Relaxed structures: CoAl

In CoAl, every Co atom was replaced by Mn, Ni or Cu. Each began in the structure of CoAl, and the atoms and the lattice relaxed within its symmetry.

CoAl (Pm-3m), relaxed in LAK (VASP):
{"group": "Pm-3m", "cell": {"a": 2.847}, "sites": [["Al", "1a", 0, 0, 0], ["Co", "1b", 0.5, 0.5, 0.5]]}

CuAl (Pm-3m), unstable to distortion according to a learned potential, relaxed in PBEsol (Quantum ESPRESSO):
{"group": "Pm-3m", "cell": {"a": 2.951}, "sites": [["Al", "1a", 0, 0, 0], ["Cu", "1b", 0.5, 0.5, 0.5]]}

CuAl (Pm-3m), unstable to distortion according to a learned potential, relaxed in LAK (VASP):
{"group": "Pm-3m", "cell": {"a": 2.985}, "sites": [["Al", "1a", 0, 0, 0], ["Cu", "1b", 0.5, 0.5, 0.5]]}
